HgCd2Zn2S5 (R3m)

This crystal was derived from PbCd2Zn2S5 (R3m; itself made from CdS by substitution) by replacing Pb by Hg.

Method
The geometry is from PBE (VASP, 450 eV cutoff) under symmetry constraints. Single-point runs followed with mBJ (VASP). Values from the machine-learned potential PET-MAD-S 1.6+D3(BJ) follow a separate relaxation.

Computing times, on virtual CPUs of a shared server
Method | k-points | One run
PBE (VASP) | 7×7×7 | 4.3 min on 1 CPU
mBJ (VASP) | 7×7×7 | 89 s on 8 CPUs
PET-MAD-S 1.6+D3(BJ) | n/a | under 1 s on 1 CPU
One run is the wall time to compute the 10-atom cell from scratch, at fixed geometry with those k-points, plus any analysis of its bands, orbitals and charges, which differs between methods.

Spin-orbit coupling is left out of the properties listed below, though the crystal holds Hg. The formation energy's elemental references include the S8 molecule.

Structure
The crystal is trigonal (R3m). Its primitive cell in extended XYZ format, in Å:
10
Lattice="2.0266 3.5102 0 -2.0266 3.5102 0 0 -2.3401 16.7358" pbc="T T T"
S 0 0 2.286
S 0 2.34 5.801
S 0 4.68 9.415
S 0 0 12.449
S 0 2.34 15.978
Zn 0 4.68 16.677
Zn 0 0 10.101
Cd 0 2.34 3.255
Cd 0 2.34 13.421
Hg 0 4.68 6.85

Properties
Property | Method and value
Band gap (eV) | PBE gives 0.65, mBJ gives 1.90
Formation energy (eV/atom) | PBE gives −0.567, PET-MAD-S 1.6+D3(BJ) gives −0.786
Volume per atom (Å³) | PBE gives 23.81, PET-MAD-S 1.6+D3(BJ) gives 22.71
Bulk modulus (GPa) | PET-MAD-S 1.6+D3(BJ) gives 65
Harmonic-mean electron mass (m_e) | PBE gives 0.101
Harmonic-mean hole mass (m_e) | PBE gives 0.31

In PBE the gap is direct; the valence edge is mainly S p; the conduction edge is mainly S s, Zn s and Hg s.

Stability
At 0 K, PET-MAD-S 1.6+D3(BJ) finds no imaginary vibration in a supercell of 40 atoms.